Crystal record: Ti6IrPd (I4/mmm)

The starting structure is a calculated one from the Alexandria database (agm005820809).

Method
We optimised the atoms and lattice with plane-wave r2SCAN in our DFT code, keeping the symmetry. For comparison we relaxed it with the hybrid HSE06 (our DFT code).

Computing times, on virtual CPUs of a shared AMD EPYC server
Method | k-points | One run
r2SCAN (our DFT code) | 8×8×8 | 49 s on 1 CPU
MS-B86bl (VASP) | 8×8×8 | not given
r2SCAN+SOC (our DFT code) | 8×8×8 | 68 s on 2 CPUs
HSE12s (our DFT code) | 7×7×7 | 37 s on 6 CPUs
HSE06 (our DFT code) | 7×7×7 | 36 s on 6 CPUs
One run is the wall time to compute the 8-atom cell from scratch, at fixed geometry with those k-points, plus any analysis of its bands, orbitals and charges, which differs between methods.

The resistivity is only the part that phonons cause in a perfect, ordered crystal, by the Boltzmann equation with harmonic phonons and no thermal expansion. In tests, half of 74 compounds measured 1.1 to 2 times r2SCAN's value, or 1.2 to 2.1 times PBEsol's, in part from their defects. A quarter measured more, carbides often several times as much, and a few about a third less than was computed. Spin-orbit coupling is left out, and can matter with Ir: in tests with Ta, W, Re, Ir and Pt, leaving it out put the resistivity 4 to 36% low. With a mean free path under about 3 nm a real metal's resistivity begins to saturate. That is left out, and may be why PBEsol puts titanium's and vanadium's about 25% high. Vanadium's is 60% high in r2SCAN, which makes its coupling too strong. The mean over directions is the inverse of the mean conductivity, and is near a polycrystal's value. HSE06 tends to make a metal's bands too wide and its moments too large, so a GGA is often nearer to measurement.

Structure
data_Ti6IrPd
_symmetry_space_group_name_H-M 'I4/mmm'
_symmetry_Int_Tables_number 139
_cell_length_a 4.378
_cell_length_b 4.378
_cell_length_c 13.351
_cell_angle_alpha 90
_cell_angle_beta 90
_cell_angle_gamma 90
loop_
_atom_site_label
_atom_site_fract_x
_atom_site_fract_y
_atom_site_fract_z
Ti1 0 0 0.2487
Ti2 0 0.5 0.1184
Pd1 0 0 0.5
Ir1 0 0 0

Properties
Property | Method and value
Formation energy (eV/atom) | r2SCAN gives −0.437, HSE06 gives −0.446
Volume per atom (Å³) | r2SCAN gives 15.99, HSE06 gives 15.92
Resistivity from phonons at 300 K (mean over directions), in μΩ cm | r2SCAN gives 79.6

It has no band gap in r2SCAN, and the states at the Fermi level are mainly Ti d. It has none in HSE12s or HSE06 either.

Stability
At 0 K, r2SCAN finds no imaginary vibration in a supercell of 216 atoms.